Relaxed structures: Ru2CoCuAl2

Films of Ru2CoCuAl2 with (110) faces were cut to different thicknesses. Each has the bulk's composition, and bare surfaces. Indices refer to the conventional cell of the ordered crystal (P4/mmm). The in-plane lattice was held at the bulk's, and all atoms relaxed.

Ru2CoCuAl2 (P4/mmm), relaxed in PBEsol:
{"group": "P4/mmm", "cell": {"a": 2.893, "c": 8.856}, "sites": [["Al", "2g", 0, 0, 0.3428], ["Co", "1d", 0.5, 0.5, 0.5], ["Cu", "1a", 0, 0, 0], ["Ru", "2h", 0.5, 0.5, 0.1717]]}

The (110) surface of Ru2CoCuAl2 (P4/mmm), 4.1 Å film, spin-polarized, relaxed in PBEsol:
12
Lattice="8.8556 0 0 0 4.0914 0 0 0 15.0457" pbc="T T F"
Al 3.045 2.046 6.219
Al 5.811 2.046 6.219
Cu 0 2.046 6.332
Co 4.428 0 6.725
Ru 1.622 0 6.773
Ru 7.234 0 6.773
Ru 1.622 2.046 8.273
Co 4.428 2.046 8.32
Ru 7.234 2.046 8.273
Cu 0 0 8.713
Al 3.045 0 8.827
Al 5.811 0 8.827

The (110) surface of Ru2CoCuAl2 (P4/mmm), 6.1 Å film, spin-polarized, relaxed in PBEsol:
18
Lattice="8.8556 0 0 0 4.0914 0 0 0 17.0914" pbc="T T F"
Al 3.023 2.046 6.401
Al 5.833 2.046 6.401
Cu 0 2.046 6.532
Ru 1.552 0 6.597
Co 4.428 0 6.55
Ru 7.303 0 6.597
Cu 0 0 8.546
Al 3.07 0 8.546
Al 5.786 0 8.546
Ru 1.579 2.046 8.546
Co 4.428 2.046 8.546
Ru 7.277 2.046 8.546
Ru 1.552 0 10.495
Co 4.428 0 10.541
Ru 7.303 0 10.495
Cu 0 2.046 10.56
Al 3.023 2.046 10.69
Al 5.833 2.046 10.69

The (110) surface of Ru2CoCuAl2 (P4/mmm), 8.2 Å film, relaxed in PBEsol:
24
Lattice="8.8556 0 0 0 4.0914 0 0 0 19.1371" pbc="T T F"
Cu 0 2.046 6.349
Al 3.054 2.046 6.315
Al 5.801 2.046 6.315
Co 4.428 0 6.634
Ru 1.544 0 6.697
Ru 7.311 0 6.697
Ru 1.548 2.046 8.363
Ru 7.307 2.046 8.363
Co 4.428 2.046 8.467
Cu 0 0 8.718
Al 3.056 0 8.654
Al 5.799 0 8.654
Cu 0 2.046 10.419
Al 3.056 2.046 10.483
Al 5.799 2.046 10.483
Co 4.428 0 10.67
Ru 1.548 0 10.774
Ru 7.307 0 10.774
Ru 1.544 2.046 12.44
Ru 7.311 2.046 12.44
Co 4.428 2.046 12.503
Cu 0 0 12.788
Al 3.054 0 12.822
Al 5.801 0 12.822
